Relaxed structures: Ti4Fe

Films of Ti4Fe were cut with (100), (110) or (101) faces. Each has the bulk's composition, and bare surfaces. Indices refer to the conventional cell of the ordered crystal (I4/m). On the cubic axes of the simpler crystal in which Ti and Fe aren't told apart, (100) is of the type {210}, (110) is of the type {310} and (101) is of the type {521}. The in-plane lattice was held at the bulk's, and all atoms relaxed.

The (100) surface of Ti4Fe (I4/m), 14.1 Å film, relaxed in r2SCAN:
20
Lattice="7.1482 0 0 0 2.9996 0 0 0 26.751" pbc="T T F"
Ti 0.282 1.5 6.791
Ti 5.08 0 7.395
Fe 3.506 1.5 8.408
Ti 1.603 0 8.559
Ti 6.357 1.5 9.411
Ti 4.11 0 10.169
Ti 1.765 1.5 11.003
Fe 7.091 0 11.565
Ti 5.298 1.5 12.223
Ti 2.934 0 13.081
Ti 0.64 1.5 13.67
Ti 5.424 0 14.528
Fe 3.632 1.5 15.186
Ti 1.809 0 15.748
Ti 6.612 1.5 16.582
Ti 4.365 0 17.34
Ti 1.971 1.5 18.192
Fe 0.068 0 18.343
Ti 5.642 1.5 19.356
Ti 3.292 0 19.96

The (100) surface of Ti4Fe (I4/m), 14.1 Å film, relaxed in PBEsol:
20
Lattice="7.0655 0 0 0 2.9717 0 0 0 26.751" pbc="T T F"
Ti 0.302 1.486 6.833
Ti 5.055 0 7.442
Fe 3.474 1.486 8.448
Ti 1.56 0 8.612
Ti 6.291 1.486 9.442
Ti 4.078 0 10.193
Ti 1.762 1.486 11.011
Fe 7.011 0 11.581
Ti 5.213 1.486 12.231
Ti 2.897 0 13.094
Ti 0.635 1.486 13.657
Ti 5.385 0 14.52
Fe 3.588 1.486 15.17
Ti 1.771 0 15.74
Ti 6.521 1.486 16.558
Ti 4.307 0 17.309
Ti 1.972 1.486 18.139
Fe 0.059 0 18.303
Ti 5.543 1.486 19.309
Ti 3.231 0 19.918

The (110) surface of Ti4Fe (I4/m), 15.0 Å film, relaxed in r2SCAN:
15
Lattice="5.2724 0.0032 0 -0.855 2.8751 0 0 0 26.6277" pbc="T T F"
Ti 0.844 0.251 6.604
Ti 2.58 2.332 7.338
Fe -0.393 1.448 8.262
Ti 1.838 0.547 9.263
Ti 3.553 2.621 10.059
Ti 0.465 1.703 11.54
Ti 3.055 0.909 12.325
Fe 0 0 13.314
Ti 1.362 1.97 14.303
Ti 3.952 1.175 15.088
Ti 0.865 0.257 16.569
Ti 2.579 2.332 17.365
Fe 4.81 1.43 18.366
Ti 1.837 0.546 19.289
Ti 3.574 2.627 20.024

The (110) surface of Ti4Fe (I4/m), 15.0 Å film, relaxed in PBEsol:
15
Lattice="5.2123 -0.0001 0 -0.847 2.8484 0 0 0 26.6277" pbc="T T F"
Ti 0.726 0.216 6.671
Ti 2.463 2.283 7.379
Fe 4.781 1.422 8.312
Ti 1.773 0.527 9.288
Ti 3.455 2.578 10.118
Ti 0.471 1.69 11.523
Ti 3.026 0.9 12.347
Fe 0 0 13.314
Ti 1.339 1.948 14.281
Ti 3.894 1.158 15.105
Ti 0.91 0.271 16.509
Ti 2.592 2.321 17.34
Fe -0.415 1.427 18.316
Ti 1.902 0.566 19.248
Ti 3.639 2.632 19.957

The (101) surface of Ti4Fe (I4/m), 11.0 Å film, relaxed in r2SCAN:
20
Lattice="5.2724 0.0009 0 -0.4275 5.255 0 0 0 23.4817" pbc="T T F"
Ti 3.596 3.841 6.582
Ti 0.84 4.963 7.104
Fe 4.42 0.57 7.703
Ti 2.327 1.954 8.263
Ti 4.948 2.962 8.628
Ti 2.621 4.549 9.124
Ti 0.469 0.383 9.755
Fe 3.547 1.598 10.369
Ti 1.338 2.745 10.947
Ti 3.996 3.755 11.503
Ti 2.266 0.195 11.978
Ti 4.923 1.204 12.534
Fe 2.714 2.352 13.113
Ti 0.52 3.566 13.727
Ti 3.214 4.656 14.357
Ti 1.314 0.987 14.854
Ti 3.935 1.996 15.219
Fe 1.842 3.38 15.778
Ti -0.278 4.241 16.378
Ti 2.666 0.108 16.9

The (101) surface of Ti4Fe (I4/m), 11.0 Å film, relaxed in PBEsol:
20
Lattice="5.2123 0 0 -0.4235 5.1951 0 0 0 23.4817" pbc="T T F"
Ti 3.559 3.788 6.63
Ti 0.874 4.901 7.136
Fe 4.39 0.551 7.741
Ti 2.31 1.926 8.291
Ti 4.903 2.945 8.668
Ti 2.6 4.478 9.166
Ti 0.493 0.373 9.771
Fe 3.515 1.582 10.383
Ti 1.338 2.716 10.968
Ti 3.977 3.747 11.503
Ti 2.213 0.156 11.979
Ti 4.852 1.187 12.513
Fe 2.675 2.322 13.099
Ti 0.484 3.53 13.71
Ti 3.166 4.621 14.316
Ti 1.286 0.958 14.814
Ti 3.88 1.978 15.191
Fe 1.8 3.352 15.741
Ti -0.32 4.197 16.346
Ti 2.631 0.116 16.851
